Computed properties of HfCdZn (P4/nmm)

HfCdZn was built from HfAgZn (P4/nmm) by replacing Ag by Cd.

Our DFT code relaxed the cell in r2SCAN, with our DFT code's soft PAW datasets, plane waves to 500 eV, Gaussian smearing of 0.1 eV. A copy was also relaxed with PBEsol (our DFT code).

Computing times, on virtual CPUs of a shared AMD EPYC server
Method | k-points | One run
r2SCAN (our DFT code) | 11×11×3 | 39 s on 1 CPU
PBEsol (our DFT code) | 11×11×3 | 41 s on 1 CPU
OFR2 (VASP) | 11×11×3 | not given
revTPSS (VASP) | 11×11×3 | not given
HSE06 (our DFT code) | 9×9×3 | 38 s on 4 CPUs
One run is the wall time to compute the 6-atom cell from scratch, at fixed geometry with those k-points, plus any analysis of its bands, orbitals and charges, which differs between methods.

The plasma energy is the unscreened one, from the bands' slopes on the Fermi surface, which was sampled on a fine grid of its own, and not on the k-mesh. It is not the plasmon's energy, which is shifted by transitions between bands. Among metals that have been measured, Drude fits to optical data mostly come within 10% of such values for simple and noble metals. They are up to about 40% lower for transition metals and their compounds, and lower still for strongly correlated ones. The mean over directions is a root mean square. Spin-orbit coupling can matter with Hf: in tests on metals with 5d elements, it lowered the plasma energy by 5% typically and 17% at most. The resistivity is only the part that phonons cause in a perfect, ordered crystal, by the Boltzmann equation with harmonic phonons and no thermal expansion. In tests, half of 74 compounds measured 1.1 to 2 times r2SCAN's value, or 1.2 to 2.1 times PBEsol's, in part from their defects. A quarter measured more, carbides often several times as much, and a few about a third less than was computed. Spin-orbit coupling is left out, and can matter with Hf: in tests with Ta, W, Re, Ir and Pt, leaving it out put the resistivity 4 to 36% low. The mean over directions is the inverse of the mean conductivity, and is near a polycrystal's value.

The crystal is tetragonal (P4/nmm). Its primitive cell in extended XYZ format, in Å:
6
Lattice="3.0735 0 0 0 3.0735 0 0 0 12.0612" pbc="T T T"
Zn 1.537 0 8.984
Zn 0 1.537 3.078
Cd 1.537 0 4.923
Cd 0 1.537 7.138
Hf 1.537 0 1.129
Hf 0 1.537 10.932

At 0 K, r2SCAN finds no imaginary vibration in a supercell of 192 atoms.

Formation energy (eV/atom): r2SCAN gives −0.069, PBEsol gives −0.079
Volume per atom (Å³): r2SCAN gives 18.99, PBEsol gives 18.50
Resistivity from phonons at 300 K (mean over directions), in μΩ cm: r2SCAN gives 33.9, PBEsol gives 26.5
Drude plasma energy (mean over directions), in eV: r2SCAN gives 4.45, PBEsol gives 4.58

It has no band gap in r2SCAN, and the states at the Fermi level are mainly Hf d. It has none in HSE06 either. The machine-learned potential PET-MAD-S 1.6 has no result, as it relaxes the crystal to another structure.